Relaxed structures: LuAgV4O12

Biaxial strain was applied to LuAgV4O12 in the (001) plane. Positive strain is tensile. Indices refer to the conventional cell of the ordered crystal (P-1). The atoms and the rest of the lattice relaxed, so that the only stress is the imposed one.

LuAgV4O12 (P-1), -1% biaxial strain in the (001) plane, relaxed in PBEsol:
{"group": "P-1", "cell": {"a": 5.509, "b": 7.025, "c": 7.176, "alpha": 90.04, "beta": 108.98, "gamma": 98.14}, "sites": [["Ag", "1b", 0, 0, 0.5], ["Lu", "1a", 0, 0, 0], ["O", "2i", 0.2254, 0.7614, 0.0704], ["O", "2i", 0.2351, 0.7755, 0.5445], ["O", "2i", 0.2443, 0.145, 0.2835], ["O", "2i", 0.2523, 0.1386, 0.8391], ["O", "2i", 0.4436, 0.3902, 0.6101], ["O", "2i", 0.4974, 0.5986, 0.8746], ["V", "2i", 0.496, 0.322, 0.872], ["V", "2i", 0.498, 0.6797, 0.623]]}

LuAgV4O12 (P-1), -0.5% biaxial strain in the (001) plane, relaxed in PBEsol:
{"group": "P-1", "cell": {"a": 5.537, "b": 7.06, "c": 7.165, "alpha": 89.85, "beta": 70.79, "gamma": 81.86}, "sites": [["Ag", "1b", 0, 0, 0.5], ["Lu", "1a", 0, 0, 0], ["O", "2i", 0.233, 0.2335, 0.9299], ["O", "2i", 0.2405, 0.2217, 0.4553], ["O", "2i", 0.241, 0.8526, 0.717], ["O", "2i", 0.2461, 0.8576, 0.1626], ["O", "2i", 0.4432, 0.6089, 0.3899], ["O", "2i", 0.4989, 0.4017, 0.1253], ["V", "2i", 0.493, 0.6782, 0.1282], ["V", "2i", 0.4999, 0.6799, 0.623]]}

LuAgV4O12 (P-1), +0.5% biaxial strain in the (001) plane, relaxed in PBEsol:
{"group": "P-1", "cell": {"a": 5.592, "b": 7.131, "c": 7.141, "alpha": 89.44, "beta": 70.26, "gamma": 81.86}, "sites": [["Ag", "1b", 0, 0, 0.5], ["Lu", "1a", 0, 0, 0], ["O", "2i", 0.2351, 0.8503, 0.1653], ["O", "2i", 0.2359, 0.8481, 0.7181], ["O", "2i", 0.2474, 0.2239, 0.9307], ["O", "2i", 0.2497, 0.2171, 0.4558], ["O", "2i", 0.4431, 0.6074, 0.3898], ["O", "2i", 0.4995, 0.5973, 0.8744], ["V", "2i", 0.4876, 0.6788, 0.1282], ["V", "2i", 0.4965, 0.6802, 0.6229]]}

LuAgV4O12 (P-1), +1% biaxial strain in the (001) plane, relaxed in PBEsol:
{"group": "P-1", "cell": {"a": 5.62, "b": 7.126, "c": 7.167, "alpha": 89.21, "beta": 81.86, "gamma": 69.95}, "sites": [["Ag", "1c", 0, 0.5, 0], ["Lu", "1a", 0, 0, 0], ["O", "2i", 0.231, 0.1662, 0.8474], ["O", "2i", 0.2345, 0.7184, 0.8465], ["O", "2i", 0.253, 0.4566, 0.2156], ["O", "2i", 0.2533, 0.9315, 0.22], ["O", "2i", 0.443, 0.3898, 0.6068], ["O", "2i", 0.4986, 0.8743, 0.5967], ["V", "2i", 0.4856, 0.128, 0.6791], ["V", "2i", 0.4953, 0.6227, 0.6803]]}

LuAgV4O12 (P-1), +1% biaxial strain in the (001) plane, other dimensions held, relaxed in PBEsol:
{"group": "P-1", "cell": {"a": 5.62, "b": 7.162, "c": 7.167, "alpha": 89.65, "beta": 81.86, "gamma": 70.37}, "sites": [["Ag", "1c", 0, 0.5, 0], ["Lu", "1a", 0, 0, 0], ["O", "2i", 0.2293, 0.1664, 0.8457], ["O", "2i", 0.232, 0.7206, 0.8435], ["O", "2i", 0.2558, 0.9293, 0.2179], ["O", "2i", 0.2564, 0.4514, 0.2136], ["O", "2i", 0.4474, 0.3887, 0.607], ["O", "2i", 0.4975, 0.1259, 0.4038], ["V", "2i", 0.4855, 0.1286, 0.679], ["V", "2i", 0.4951, 0.6243, 0.6796]]}
